Crystal record: Y2Tl2TeS3 (Cm)

Y2Tl2TeS3 was modelled from YTlTe2 (R-3m) by replacing 75% of the Te by S in an ordered pattern.

Method
Structure relaxed by PBEsol in the program VASP. Also run on that structure: the hybrid PBE0@PBE (GPAW).

Computing times, on virtual CPUs of a shared Intel Xeon server
Method | k-points | One run
PBEsol (VASP) | 6×4×6 | not given
PBE0@PBE (GPAW) | 3×2×3 | 3.3 min on 2 CPUs
One run is the wall time to compute the 8-atom cell from scratch, at fixed geometry with those k-points, plus any analysis of its bands, orbitals and charges, which differs between methods.

The PBE0@PBE k-mesh misses a band edge, which was reached by a step of 0.48 eV along the PBEsol bands. Spin-orbit coupling is left out of the properties listed below, though the crystal holds Te and Tl. The formation energy's elemental references include the S8 molecule. The thermal expansion is from quasi-harmonic theory to first order, for the perfect crystal. Against 85 measured crystals, PBEsol's mean coefficient was typically 8% off in insulators and 12% in metals, mostly too low, and one time in ten a quarter off or more. The phonons were computed in supercells, with k-meshes of their own.

Structure
The crystal is monoclinic (Cm). Its primitive cell in extended XYZ format, in Å:
8
Lattice="-4.0617 0 0 0 -7.011 0.0287 -2.0309 1.1377 7.5569" pbc="T T T"
Y -4.062 -4.607 3.74
Y -2.031 -1.263 3.625
S -4.062 -2.354 2.177
S -2.031 -5.87 2.418
S -2.031 -3.486 5.175
Te -4.062 -0.038 5.572
Tl -4.062 -6.797 0.16
Tl -4.062 -2.583 7.49

Properties
Property | Method and value
Band gap (eV) | PBEsol gives 1.34, PBE0@PBE gives 2.73
Formation energy (eV/atom) | PBEsol gives −1.377
Volume per atom (Å³) | PBEsol gives 26.92
Mean linear thermal expansion coefficient at 300 K (10⁻⁶/K) | PBEsol gives 19.3

In PBEsol the gap is indirect.

Stability
At 0 K, PBEsol finds no imaginary vibration at the zone centre. Its PBEsol energy of mixing from YTlTe2 and YTlS2 in the R-3m structure is +15 meV/atom.